Relaxed structures: MnIrCoGe

In MnIrCoGe, every Ge atom was replaced by Sn or Pb. Each began in the structure of MnIrCoGe, and the atoms and the lattice relaxed within its symmetry.

MnIrCoGe (F-43m), spin-polarized, relaxed in optB88-vdW (VASP):
{"group": "F-43m", "cell": {"a": 5.956}, "sites": [["Co", "4c", 0.25, 0.25, 0.25], ["Ge", "4b", 0, 0, 0.5], ["Ir", "4d", 0.25, 0.25, 0.75], ["Mn", "4a", 0, 0, 0]]}

MnIrCoGe (F-43m), spin-polarized, relaxed in MS0 (VASP):
{"group": "F-43m", "cell": {"a": 5.894}, "sites": [["Co", "4c", 0.25, 0.25, 0.25], ["Ge", "4b", 0, 0, 0.5], ["Ir", "4d", 0.25, 0.25, 0.75], ["Mn", "4a", 0, 0, 0]]}

MnIrCoGe (F-43m), spin-polarized, relaxed in TPSS (VASP):
{"group": "F-43m", "cell": {"a": 5.919}, "sites": [["Co", "4c", 0.25, 0.25, 0.25], ["Ge", "4b", 0, 0, 0.5], ["Ir", "4d", 0.25, 0.25, 0.75], ["Mn", "4a", 0, 0, 0]]}

MnIrCoGe (F-43m), spin-polarized, relaxed in HSE12s (our DFT code):
{"group": "F-43m", "cell": {"a": 6.019}, "sites": [["Co", "4c", 0.25, 0.25, 0.25], ["Ge", "4b", 0, 0, 0.5], ["Ir", "4d", 0.25, 0.25, 0.75], ["Mn", "4a", 0, 0, 0]]}

MnIrCoSn (F-43m), spin-polarized, relaxed in optB88-vdW (VASP):
{"group": "F-43m", "cell": {"a": 6.186}, "sites": [["Co", "4c", 0.25, 0.25, 0.25], ["Ir", "4d", 0.25, 0.25, 0.75], ["Mn", "4a", 0, 0, 0], ["Sn", "4b", 0, 0, 0.5]]}

MnIrCoSn (F-43m), spin-polarized, relaxed in MS0 (VASP):
{"group": "F-43m", "cell": {"a": 6.128}, "sites": [["Co", "4c", 0.25, 0.25, 0.25], ["Ir", "4d", 0.25, 0.25, 0.75], ["Mn", "4a", 0, 0, 0], ["Sn", "4b", 0, 0, 0.5]]}

MnIrCoSn (F-43m), spin-polarized, relaxed in HSE06 (our DFT code):
{"group": "F-43m", "cell": {"a": 6.223}, "sites": [["Co", "4c", 0.25, 0.25, 0.25], ["Ir", "4d", 0.25, 0.25, 0.75], ["Mn", "4a", 0, 0, 0], ["Sn", "4b", 0, 0, 0.5]]}

MnIrCoSn (F-43m), spin-polarized, relaxed in HSE12s (our DFT code):
{"group": "F-43m", "cell": {"a": 6.268}, "sites": [["Co", "4c", 0.25, 0.25, 0.25], ["Ir", "4d", 0.25, 0.25, 0.75], ["Mn", "4a", 0, 0, 0], ["Sn", "4b", 0, 0, 0.5]]}

MnIrCoPb (F-43m), spin-polarized, relaxed in PBEsol (our DFT code):
{"group": "F-43m", "cell": {"a": 6.211}, "sites": [["Co", "4c", 0.25, 0.25, 0.25], ["Ir", "4d", 0.25, 0.25, 0.75], ["Mn", "4a", 0, 0, 0], ["Pb", "4b", 0, 0, 0.5]]}

MnIrCoPb (F-43m), spin-polarized, relaxed in optB88-vdW (VASP):
{"group": "F-43m", "cell": {"a": 6.3}, "sites": [["Co", "4c", 0.25, 0.25, 0.25], ["Ir", "4d", 0.25, 0.25, 0.75], ["Mn", "4a", 0, 0, 0], ["Pb", "4b", 0, 0, 0.5]]}

MnIrCoPb (F-43m), spin-polarized, relaxed in MS0 (VASP):
{"group": "F-43m", "cell": {"a": 6.254}, "sites": [["Co", "4c", 0.25, 0.25, 0.25], ["Ir", "4d", 0.25, 0.25, 0.75], ["Mn", "4a", 0, 0, 0], ["Pb", "4b", 0, 0, 0.5]]}

MnIrCoPb (F-43m), spin-polarized, relaxed in TPSS (VASP):
{"group": "F-43m", "cell": {"a": 6.248}, "sites": [["Co", "4c", 0.25, 0.25, 0.25], ["Ir", "4d", 0.25, 0.25, 0.75], ["Mn", "4a", 0, 0, 0], ["Pb", "4b", 0, 0, 0.5]]}

MnIrCoPb (F-43m), spin-polarized, relaxed in HSE06 (our DFT code):
{"group": "F-43m", "cell": {"a": 6.344}, "sites": [["Co", "4c", 0.25, 0.25, 0.25], ["Ir", "4d", 0.25, 0.25, 0.75], ["Mn", "4a", 0, 0, 0], ["Pb", "4b", 0, 0, 0.5]]}

MnIrCoPb (F-43m), spin-polarized, relaxed in HSE12s (our DFT code):
{"group": "F-43m", "cell": {"a": 6.393}, "sites": [["Co", "4c", 0.25, 0.25, 0.25], ["Ir", "4d", 0.25, 0.25, 0.75], ["Mn", "4a", 0, 0, 0], ["Pb", "4b", 0, 0, 0.5]]}

MnIrCoPb (F-43m), held on the lattice of MnIrCoGe, spin-polarized, relaxed in r2SCAN (our DFT code):
{"group": "F-43m", "cell": {"a": 5.924}, "sites": [["Co", "4c", 0.25, 0.25, 0.25], ["Ir", "4d", 0.25, 0.25, 0.75], ["Mn", "4a", 0, 0, 0], ["Pb", "4b", 0, 0, 0.5]]}

MnIrCoPb (F-43m), held on the lattice of MnIrCoGe, spin-polarized, relaxed in PBEsol (our DFT code):
{"group": "F-43m", "cell": {"a": 5.881}, "sites": [["Co", "4c", 0.25, 0.25, 0.25], ["Ir", "4d", 0.25, 0.25, 0.75], ["Mn", "4a", 0, 0, 0], ["Pb", "4b", 0, 0, 0.5]]}

MnIrCoPb (F-43m), held on the lattice of MnIrCoGe, spin-polarized, relaxed in optB88-vdW (VASP):
{"group": "F-43m", "cell": {"a": 5.956}, "sites": [["Co", "4c", 0.25, 0.25, 0.25], ["Ir", "4d", 0.25, 0.25, 0.75], ["Mn", "4a", 0, 0, 0], ["Pb", "4b", 0, 0, 0.5]]}

MnIrCoPb (F-43m), held on the lattice of MnIrCoGe, spin-polarized, relaxed in MS0 (VASP):
{"group": "F-43m", "cell": {"a": 5.894}, "sites": [["Co", "4c", 0.25, 0.25, 0.25], ["Ir", "4d", 0.25, 0.25, 0.75], ["Mn", "4a", 0, 0, 0], ["Pb", "4b", 0, 0, 0.5]]}

MnIrCoPb (F-43m), held on the lattice of MnIrCoGe, spin-polarized, relaxed in TPSS (VASP):
{"group": "F-43m", "cell": {"a": 5.918}, "sites": [["Co", "4c", 0.25, 0.25, 0.25], ["Ir", "4d", 0.25, 0.25, 0.75], ["Mn", "4a", 0, 0, 0], ["Pb", "4b", 0, 0, 0.5]]}

MnIrCoPb (F-43m), held on the lattice of MnIrCoGe, spin-polarized, relaxed in HSE06 (our DFT code):
{"group": "F-43m", "cell": {"a": 5.966}, "sites": [["Co", "4c", 0.25, 0.25, 0.25], ["Ir", "4d", 0.25, 0.25, 0.75], ["Mn", "4a", 0, 0, 0], ["Pb", "4b", 0, 0, 0.5]]}

MnIrCoPb (F-43m), held on the lattice of MnIrCoGe, spin-polarized, relaxed in HSE12s (our DFT code):
{"group": "F-43m", "cell": {"a": 6.019}, "sites": [["Co", "4c", 0.25, 0.25, 0.25], ["Ir", "4d", 0.25, 0.25, 0.75], ["Mn", "4a", 0, 0, 0], ["Pb", "4b", 0, 0, 0.5]]}
